Relaxed structures: WTi2O6

In WTi2O6, every O atom was replaced by S or Se. Each began in the structure of WTi2O6, and the atoms and the lattice relaxed within its symmetry.

WTi2O6 (P-31m), spin-polarized, relaxed in r2SCAN (VASP):
{"group": "P-31m", "cell": {"a": 4.988, "c": 4.4}, "sites": [["O", "6k", 0, 0.3277, 0.2436], ["Ti", "2c", "1/3", "2/3", 0], ["W", "1b", 0, 0, 0.5]]}

WTi2O6 (P-31m), spin-polarized, relaxed in PBEsol (VASP):
{"group": "P-31m", "cell": {"a": 4.962, "c": 4.393}, "sites": [["O", "6k", 0, 0.3257, 0.2447], ["Ti", "2c", "1/3", "2/3", 0], ["W", "1b", 0, 0, 0.5]]}

WTi2O6 (P-31m), spin-polarized, relaxed in SCAN (VASP):
{"group": "P-31m", "cell": {"a": 4.974, "c": 4.39}, "sites": [["O", "6k", 0, 0.3267, 0.2446], ["Ti", "2c", "1/3", "2/3", 0], ["W", "1b", 0, 0, 0.5]]}

WTi2O6 (P-31m), spin-polarized, relaxed in TM (VASP):
{"group": "P-31m", "cell": {"a": 5.003, "c": 4.404}, "sites": [["O", "6k", 0, 0.327, 0.2455], ["Ti", "2c", "1/3", "2/3", 0], ["W", "1b", 0, 0, 0.5]]}

WTi2S6 (P-31m), spin-polarized, relaxed in SCAN (VASP):
{"group": "P-31m", "cell": {"a": 5.991, "c": 5.339}, "sites": [["S", "6k", 0, 0.3317, 0.2533], ["Ti", "2c", "1/3", "2/3", 0], ["W", "1b", 0, 0, 0.5]]}

WTi2Se6 (P-31m), spin-polarized, relaxed in PBEsol (VASP):
{"group": "P-31m", "cell": {"a": 6.254, "c": 5.558}, "sites": [["Se", "6k", 0, 0.3346, 0.2571], ["Ti", "2c", "1/3", "2/3", 0], ["W", "1b", 0, 0, 0.5]]}

WTi2Se6 (P-31m), spin-polarized, relaxed in SCAN (VASP):
{"group": "P-31m", "cell": {"a": 6.305, "c": 5.597}, "sites": [["Se", "6k", 0, 0.3329, 0.2546], ["Ti", "2c", "1/3", "2/3", 0], ["W", "1b", 0, 0, 0.5]]}

WTi2Se6 (P-31m), spin-polarized, relaxed in TM (VASP):
{"group": "P-31m", "cell": {"a": 6.288, "c": 5.601}, "sites": [["Se", "6k", 0, 0.3337, 0.2559], ["Ti", "2c", "1/3", "2/3", 0], ["W", "1b", 0, 0, 0.5]]}
